Relaxed structures: Bi2RuFeO6

Biaxial strain was applied to Bi2RuFeO6 in the (0001) plane. Positive strain is tensile. The atoms and the rest of the lattice relaxed, so that the only stress is the imposed one.

Bi2RuFeO6 (R3), +3% biaxial strain in the (0001) plane, spin-polarized, relaxed in PBEsol (VASP):
{"group": "R3", "cell": {"a": 5.787, "c": 12.65}, "sites": [["Bi", "3a", 0, 0, 0.4847], ["Bi", "3a", 0, 0, 0.9833], ["Fe", "3a", 0, 0, 0.7253], ["O", "9b", 0.0871, 0.354, 0.2877], ["O", "9b", 0.089, 0.7392, 0.7927], ["Ru", "3a", 0, 0, 0.2194]]}

Bi2RuFeO6 (R3), +3% biaxial strain in the (0001) plane, other dimensions held, spin-polarized, relaxed in PBEsol (VASP):
{"group": "R3", "cell": {"a": 5.787, "c": 13.29}, "sites": [["Bi", "3a", 0, 0, 0.496], ["Bi", "3a", 0, 0, 0.9912], ["Fe", "3a", 0, 0, 0.7275], ["O", "9b", 0.0906, 0.352, 0.2851], ["O", "9b", 0.0963, 0.7438, 0.7895], ["Ru", "3a", 0, 0, 0.2155]]}
